Relaxed structures: NbP

Films of NbP with (110) faces were cut to different thicknesses. Each has the bulk's composition, and bare surfaces. The in-plane lattice was held at the bulk's, and all atoms relaxed.

The (110) surface of NbP (I41md), 4.7 Å film, relaxed in LDA (Quantum ESPRESSO):
8
Lattice="4.6726 0 0 -2.3363 5.6108 0 0 0 16.5058" pbc="T T F"
P 1.31 0.853 6.384
Nb 3.642 0.124 7.013
P -0.183 3.765 7.225
Nb 2.24 2.754 7.713
Nb -1.264 5.559 8.793
P 3.321 0.96 9.28
Nb 0.138 2.929 9.493
P 2.478 3.658 10.122

The (110) surface of NbP (I41md), 5.8 Å film, relaxed in LDA (Quantum ESPRESSO):
10
Lattice="4.6726 0 0 -2.3363 5.6108 0 0 0 17.6744" pbc="T T F"
P 1.159 1.002 6.472
Nb 3.481 0.045 6.647
P -0.036 3.685 7.495
Nb 2.303 2.79 7.825
P 3.504 0.904 8.837
Nb -1.168 5.597 8.837
Nb 0.033 2.79 9.85
P 2.372 3.685 10.18
Nb 3.528 0.045 11.028
P 1.177 1.002 11.203

The (110) surface of NbP (I41md), 7.0 Å film, relaxed in LDA (Quantum ESPRESSO):
12
Lattice="4.6726 0 0 -2.3363 5.6108 0 0 0 18.843" pbc="T T F"
P 1.16 0.965 6.467
Nb 3.495 0.056 6.68
P 0.009 3.68 7.541
Nb 2.345 2.781 7.725
Nb 1.185 0.017 8.856
P 3.488 0.94 8.875
Nb 0.017 2.822 9.987
P 2.32 3.746 9.968
Nb 1.177 5.586 11.117
P 1.177 0.874 11.302
Nb 2.327 2.861 12.163
P -0.008 3.771 12.376

The (110) surface of NbP (I41md), 8.2 Å film, relaxed in LDA (Quantum ESPRESSO):
14
Lattice="4.6726 0 0 -2.3363 5.6108 0 0 0 20.0115" pbc="T T F"
P 1.175 0.992 6.456
Nb 3.507 0.054 6.688
P 0.008 3.665 7.551
Nb 2.34 2.786 7.75
Nb -1.168 5.599 8.802
P 3.478 0.931 8.888
Nb 0 2.844 10.006
P 2.336 3.757 10.006
P 1.195 0.931 11.124
Nb 1.168 5.599 11.21
Nb 2.332 2.786 12.261
P -0.008 3.665 12.461
Nb 1.165 0.054 13.324
P 3.497 0.992 13.555
